Relaxed structures: Ag2PdO2

Hydrostatic pressure was applied to Ag2PdO2. The atoms and the lattice relaxed at each pressure.

Ag2PdO2 (Immm), relaxed in PBE (VASP):
{"group": "Immm", "cell": {"a": 3.045, "b": 4.565, "c": 10.233}, "sites": [["Ag", "4i", 0, 0, 0.36], ["O", "4j", 0, 0.5, 0.3642], ["Pd", "2a", 0, 0, 0]]}

Ag2PdO2 (Immm), relaxed in WC (SIESTA):
{"group": "Immm", "cell": {"a": 2.994, "b": 4.555, "c": 9.8}, "sites": [["Ag", "4i", 0, 0, 0.3568], ["O", "4j", 0, 0.5, 0.358], ["Pd", "2a", 0, 0, 0]]}

Ag2PdO2 (Immm), at 2 GPa, relaxed in PBE (VASP):
{"group": "Immm", "cell": {"a": 3.022, "b": 4.563, "c": 10.061}, "sites": [["Ag", "4i", 0, 0, 0.3595], ["O", "4j", 0, 0.5, 0.3613], ["Pd", "2a", 0, 0, 0]]}

Ag2PdO2 (Immm), at 2 GPa, relaxed in r2SCAN (VASP):
{"group": "Immm", "cell": {"a": 2.996, "b": 4.547, "c": 9.833}, "sites": [["Ag", "4i", 0, 0, 0.3576], ["O", "4j", 0, 0.5, 0.3587], ["Pd", "2a", 0, 0, 0]]}

Ag2PdO2 (Immm), at 2 GPa, relaxed in WC (SIESTA):
{"group": "Immm", "cell": {"a": 2.976, "b": 4.54, "c": 9.728}, "sites": [["Ag", "4i", 0, 0, 0.357], ["O", "4j", 0, 0.5, 0.3565], ["Pd", "2a", 0, 0, 0]]}

Ag2PdO2 (Immm), at 4 GPa, relaxed in PBE (VASP):
{"group": "Immm", "cell": {"a": 3.001, "b": 4.555, "c": 9.942}, "sites": [["Ag", "4i", 0, 0, 0.3594], ["O", "4j", 0, 0.5, 0.3591], ["Pd", "2a", 0, 0, 0]]}

Ag2PdO2 (Immm), at 4 GPa, relaxed in r2SCAN (VASP):
{"group": "Immm", "cell": {"a": 2.979, "b": 4.537, "c": 9.751}, "sites": [["Ag", "4i", 0, 0, 0.3578], ["O", "4j", 0, 0.5, 0.3572], ["Pd", "2a", 0, 0, 0]]}

Ag2PdO2 (Immm), at 4 GPa, relaxed in WC (SIESTA):
{"group": "Immm", "cell": {"a": 2.957, "b": 4.526, "c": 9.668}, "sites": [["Ag", "4i", 0, 0, 0.3573], ["O", "4j", 0, 0.5, 0.3551], ["Pd", "2a", 0, 0, 0]]}

Ag2PdO2 (Immm), at 8 GPa, relaxed in PBE (VASP):
{"group": "Immm", "cell": {"a": 2.964, "b": 4.533, "c": 9.775}, "sites": [["Ag", "4i", 0, 0, 0.3594], ["O", "4j", 0, 0.5, 0.3558], ["Pd", "2a", 0, 0, 0]]}

Ag2PdO2 (Immm), at 8 GPa, relaxed in r2SCAN (VASP):
{"group": "Immm", "cell": {"a": 2.947, "b": 4.513, "c": 9.627}, "sites": [["Ag", "4i", 0, 0, 0.3581], ["O", "4j", 0, 0.5, 0.3547], ["Pd", "2a", 0, 0, 0]]}

Ag2PdO2 (Immm), at 8 GPa, relaxed in WC (SIESTA):
{"group": "Immm", "cell": {"a": 2.928, "b": 4.498, "c": 9.57}, "sites": [["Ag", "4i", 0, 0, 0.3576], ["O", "4j", 0, 0.5, 0.3529], ["Pd", "2a", 0, 0, 0]]}
